Relaxed structures: Mn5Ir

Films of Mn5Ir with (10-10) faces were cut to different thicknesses. Each has the bulk's composition, and bare surfaces. Indices refer to the conventional cell of the ordered crystal (P-62m). On the hexagonal axes of the simpler crystal in which Mn and Ir aren't told apart, (10-10) is of the type {11-20}. The in-plane lattice was held at the bulk's, and all atoms relaxed.

The (10-10) surface of Mn5Ir (P-62m), 3.8 Å film, spin-polarized, relaxed in PBEsol (doubtful):
6
Lattice="3.9972 0 0 0 4.3607 0 0 0 15.5989" pbc="T T F"
Mn 1.999 1.426 6.618
Mn 0 4.337 6.636
Ir 0 2.145 7.799
Mn 1.999 3.77 7.799
Mn 1.999 1.426 8.981
Mn 0 4.337 8.962

The (10-10) surface of Mn5Ir (P-62m), 7.6 Å film, relaxed in PBEsol:
12
Lattice="3.9972 0 0 0 4.3607 0 0 0 19.3763" pbc="T T F"
Mn 0 0.08 6.682
Mn 1.999 1.256 6.688
Ir 0 2.231 7.756
Mn 1.999 3.702 7.797
Mn 0 0.029 9.08
Mn 1.999 1.424 9.081
Mn 0 2.209 10.297
Mn 1.999 3.605 10.295
Ir 0 0.051 11.621
Mn 1.999 1.521 11.579
Mn 0 2.26 12.695
Mn 1.999 3.436 12.689

The (10-10) surface of Mn5Ir (P-62m), 11.3 Å film, relaxed in PBEsol:
18
Lattice="3.9972 0 0 0 4.3607 0 0 0 23.1536" pbc="T T F"
Mn 0 0.066 6.669
Mn 1.999 1.254 6.684
Ir 0 2.217 7.758
Mn 1.999 3.694 7.791
Mn 0 0.014 9.056
Mn 1.999 1.435 9.094
Mn 0 2.201 10.304
Mn 1.999 3.614 10.288
Ir 0 0.011 11.577
Mn 1.999 1.523 11.577
Mn 0 2.201 12.85
Mn 1.999 3.614 12.865
Mn 0 0.014 14.098
Mn 1.999 1.435 14.06
Ir 0 2.217 15.396
Mn 1.999 3.694 15.363
Mn 0 0.066 16.485
Mn 1.999 1.254 16.469

The (10-10) surface of Mn5Ir (P-62m), 15.1 Å film, relaxed in PBEsol:
24
Lattice="3.9972 0 0 0 4.3607 0 0 0 26.931" pbc="T T F"
Mn 0 0.065 6.672
Mn 1.999 1.244 6.682
Ir 0 2.214 7.76
Mn 1.999 3.689 7.795
Mn 0 0.012 9.063
Mn 1.999 1.429 9.092
Mn 0 2.197 10.297
Mn 1.999 3.61 10.291
Ir 0 0.009 11.582
Mn 1.999 1.516 11.581
Mn 0 2.193 12.828
Mn 1.999 3.625 12.879
Mn 0 0.013 14.103
Mn 1.999 1.445 14.052
Ir 0 2.19 15.349
Mn 1.999 3.696 15.35
Mn 0 0.017 16.634
Mn 1.999 1.43 16.64
Mn 1.999 3.609 17.839
Mn 0 2.192 17.868
Mn 1.999 1.508 19.136
Ir 0 0.034 19.171
Mn 1.999 3.425 20.249
Mn 0 2.245 20.259
